ZrCrSb2 (P-3m1)

ZrCrSb2 was derived from TiCrSb2 (P-3m1; itself made from CrAs by substitution) by replacing Ti by Zr.

Method
The geometry is from PBEsol (VASP, 500 eV cutoff) under symmetry constraints. Values from the machine-learned potential SevenNet-l3i5 follow a separate relaxation.

Computing times, on virtual CPUs of a shared server
Method | k-points | One run
PBEsol (VASP) | 10×10×6 | 4.1 min on 1 CPU
SevenNet-l3i5 | n/a | under 1 s on 1 CPU
One run is the wall time to compute the 4-atom cell from scratch, at fixed geometry with those k-points, plus any analysis of its bands, orbitals and charges, which differs between methods.

The density of states is a broadened average over interpolated bands, and can be 20% or more from the value at the Fermi level itself. The Fermi velocity is from interpolated bands, which at times puts it 10 to 20% too low. Bulk ZrCrSb2 was computed with parallel spins. At its relaxed geometry under PBEsol, the lower of two antiparallel starts ends about 35 meV per magnetic atom lower, so the moment, gap and stability given are not the ground state's.

Properties
Property | PBEsol | SevenNet-l3i5
Formation energy (eV/atom) | −0.294 | −0.312
Spin moment per atom (μB) | 0.73 | n/a
Volume per atom (Å³) | 21.93 | 22.71
Bulk modulus (GPa) | n/a | 62
Density of states at E_F (states/eV per atom) | 0.62 | n/a
Mean Fermi velocity (10⁵ m/s) | 3.6 | n/a

It has no band gap in PBEsol, and the states at the Fermi level are mainly Cr d and Zr d.

Stability
At 0 K, SevenNet-l3i5 finds a vibration that is very soft or unstable.

Structure
The crystal is trigonal (P-3m1). Its primitive cell in extended XYZ format, in Å:
4
Lattice="3.9781 0 0 -1.989 3.4451 0 0 0 6.4" pbc="T T T"
Zr 0 0 0
Cr 0 0 3.2
Sb 0 2.297 1.805
Sb 1.989 1.148 4.595